Relaxed structures: Pb5MgSe3S3

In Pb5MgSe3S3, a fraction x of the S atoms was replaced by Te. Every composition used one cell of 24 atoms with 6 of these sites, and the atoms and the lattice relaxed.

Pb5MgSe3S3 (P4/mmm), relaxed in HSE06:
{"group": "P4/mmm", "cell": {"a": 4.243, "c": 17.953}, "sites": [["Mg", "1c", 0.5, 0.5, 0], ["Pb", "1b", 0, 0, 0.5], ["Pb", "2g", 0, 0, 0.157], ["Pb", "2h", 0.5, 0.5, 0.3326], ["S", "1d", 0.5, 0.5, 0.5], ["S", "2h", 0.5, 0.5, 0.1445], ["Se", "1a", 0, 0, 0], ["Se", "2g", 0, 0, 0.3333]]}

Pb5MgTeSe3S2 (I4mm), unstable to distortion according to a learned potential, relaxed in PBEsol:
{"group": "I4mm", "cell": {"a": 6.063, "c": 35.747}, "sites": [["Mg", "2a", 0, 0, 0.0055], ["Mg", "2a", 0, 0, 0.5007], ["Pb", "2a", 0, 0, 0.1614], ["Pb", "2a", 0, 0, 0.3423], ["Pb", "2a", 0, 0, 0.6665], ["Pb", "2a", 0, 0, 0.8299], ["Pb", "4b", 0, 0.5, 0.0795], ["Pb", "4b", 0, 0.5, 0.2492], ["Pb", "4b", 0, 0.5, 0.4197], ["S", "2a", 0, 0, 0.0757], ["S", "2a", 0, 0, 0.4271], ["S", "2a", 0, 0, 0.5728], ["S", "2a", 0, 0, 0.7471], ["Se", "4b", 0, 0.5, 0.0002], ["Se", "4b", 0, 0.5, 0.1657], ["Se", "4b", 0, 0.5, 0.3338], ["Te", "2a", 0, 0, 0.2514], ["Te", "2a", 0, 0, 0.9236]]}

Pb5MgTeSe3S2 (I4mm), unstable to distortion according to a learned potential, relaxed in r2SCAN:
{"group": "I4mm", "cell": {"a": 6.136, "c": 36.203}, "sites": [["Mg", "2a", 0, 0, 0.0054], ["Mg", "2a", 0, 0, 0.5004], ["Pb", "2a", 0, 0, 0.1611], ["Pb", "2a", 0, 0, 0.342], ["Pb", "2a", 0, 0, 0.6679], ["Pb", "2a", 0, 0, 0.8303], ["Pb", "4b", 0, 0.5, 0.0785], ["Pb", "4b", 0, 0.5, 0.2493], ["Pb", "4b", 0, 0.5, 0.4205], ["S", "2a", 0, 0, 0.0745], ["S", "2a", 0, 0, 0.4279], ["S", "2a", 0, 0, 0.571], ["S", "2a", 0, 0, 0.7474], ["Se", "4b", 0, 0.5, 0.0002], ["Se", "4b", 0, 0.5, 0.166], ["Se", "4b", 0, 0.5, 0.3339], ["Te", "2a", 0, 0, 0.2511], ["Te", "2a", 0, 0, 0.9245]]}

Pb10Mg2Te3Se6S3 (I4/mmm), unstable to distortion according to a learned potential, relaxed in PBEsol:
{"group": "I4/mmm", "cell": {"a": 6.119, "c": 35.933}, "sites": [["Mg", "4e", 0, 0, 0.2438], ["Pb", "4c", 0, 0.5, 0], ["Pb", "4e", 0, 0, 0.0896], ["Pb", "4e", 0, 0, 0.4193], ["Pb", "8g", 0, 0.5, 0.1695], ["S", "2b", 0, 0, 0.5], ["S", "4e", 0, 0, 0.1738], ["Se", "4d", 0, 0.5, 0.25], ["Se", "8g", 0, 0.5, 0.0839], ["Te", "2a", 0, 0, 0], ["Te", "4e", 0, 0, 0.325]]}

Pb10Mg2Te3Se6S3 (I4/mmm), unstable to distortion according to a learned potential, relaxed in r2SCAN:
{"group": "I4/mmm", "cell": {"a": 6.198, "c": 36.361}, "sites": [["Mg", "4e", 0, 0, 0.244], ["Pb", "4c", 0, 0.5, 0], ["Pb", "4e", 0, 0, 0.0897], ["Pb", "4e", 0, 0, 0.4196], ["Pb", "8g", 0, 0.5, 0.1704], ["S", "2b", 0, 0, 0.5], ["S", "4e", 0, 0, 0.175], ["Se", "4d", 0, 0.5, 0.25], ["Se", "8g", 0, 0.5, 0.0838], ["Te", "2a", 0, 0, 0], ["Te", "4e", 0, 0, 0.3244]]}

Pb10Mg2Te5Se6S (I4mm), unstable to distortion according to a learned potential, relaxed in PBEsol:
{"group": "I4mm", "cell": {"a": 6.213, "c": 36.469}, "sites": [["Mg", "2a", 0, 0, 0.5004], ["Mg", "2a", 0, 0, 0.9927], ["Pb", "2a", 0, 0, 0.1621], ["Pb", "2a", 0, 0, 0.3344], ["Pb", "2a", 0, 0, 0.6668], ["Pb", "2a", 0, 0, 0.841], ["Pb", "4b", 0, 0.5, 0.0809], ["Pb", "4b", 0, 0.5, 0.2507], ["Pb", "4b", 0, 0.5, 0.4202], ["S", "2a", 0, 0, 0.924], ["Se", "4b", 0, 0.5, 0.1659], ["Se", "4b", 0, 0.5, 0.3347], ["Se", "4b", 0, 0.5, 0.4994], ["Te", "2a", 0, 0, 0.0723], ["Te", "2a", 0, 0, 0.2482], ["Te", "2a", 0, 0, 0.4229], ["Te", "2a", 0, 0, 0.5779], ["Te", "2a", 0, 0, 0.7538]]}

Pb10Mg2Te5Se6S (I4mm), unstable to distortion according to a learned potential, relaxed in r2SCAN:
{"group": "I4mm", "cell": {"a": 6.294, "c": 36.911}, "sites": [["Mg", "2a", 0, 0, 0.5002], ["Mg", "2a", 0, 0, 0.993], ["Pb", "2a", 0, 0, 0.1623], ["Pb", "2a", 0, 0, 0.3345], ["Pb", "2a", 0, 0, 0.6664], ["Pb", "2a", 0, 0, 0.8406], ["Pb", "4b", 0, 0.5, 0.0804], ["Pb", "4b", 0, 0.5, 0.2511], ["Pb", "4b", 0, 0.5, 0.4213], ["S", "2a", 0, 0, 0.9253], ["Se", "4b", 0, 0.5, 0.1656], ["Se", "4b", 0, 0.5, 0.3343], ["Se", "4b", 0, 0.5, 0.4991], ["Te", "2a", 0, 0, 0.0719], ["Te", "2a", 0, 0, 0.2483], ["Te", "2a", 0, 0, 0.4235], ["Te", "2a", 0, 0, 0.5768], ["Te", "2a", 0, 0, 0.7534]]}

Pb5MgTe3Se3 (P4/mmm), relaxed in HSE06:
{"group": "P4/mmm", "cell": {"a": 4.475, "c": 18.576}, "sites": [["Mg", "1c", 0.5, 0.5, 0], ["Pb", "1b", 0, 0, 0.5], ["Pb", "2g", 0, 0, 0.1589], ["Pb", "2h", 0.5, 0.5, 0.3295], ["Se", "1a", 0, 0, 0], ["Se", "2g", 0, 0, 0.3321], ["Te", "1d", 0.5, 0.5, 0.5], ["Te", "2h", 0.5, 0.5, 0.1522]]}

Pb5MgTe3Se3 (P4/mmm), relaxed in PBEsol:
{"group": "P4/mmm", "cell": {"a": 4.424, "c": 18.397}, "sites": [["Mg", "1c", 0.5, 0.5, 0], ["Pb", "1b", 0, 0, 0.5], ["Pb", "2g", 0, 0, 0.1609], ["Pb", "2h", 0.5, 0.5, 0.3293], ["Se", "1a", 0, 0, 0], ["Se", "2g", 0, 0, 0.3317], ["Te", "1d", 0.5, 0.5, 0.5], ["Te", "2h", 0.5, 0.5, 0.1539]]}

Pb5MgTe3Se3 (P4/mmm), relaxed in r2SCAN:
{"group": "P4/mmm", "cell": {"a": 4.483, "c": 18.614}, "sites": [["Mg", "1c", 0.5, 0.5, 0], ["Pb", "1b", 0, 0, 0.5], ["Pb", "2g", 0, 0, 0.1593], ["Pb", "2h", 0.5, 0.5, 0.3294], ["Se", "1a", 0, 0, 0], ["Se", "2g", 0, 0, 0.332], ["Te", "1d", 0.5, 0.5, 0.5], ["Te", "2h", 0.5, 0.5, 0.1523]]}
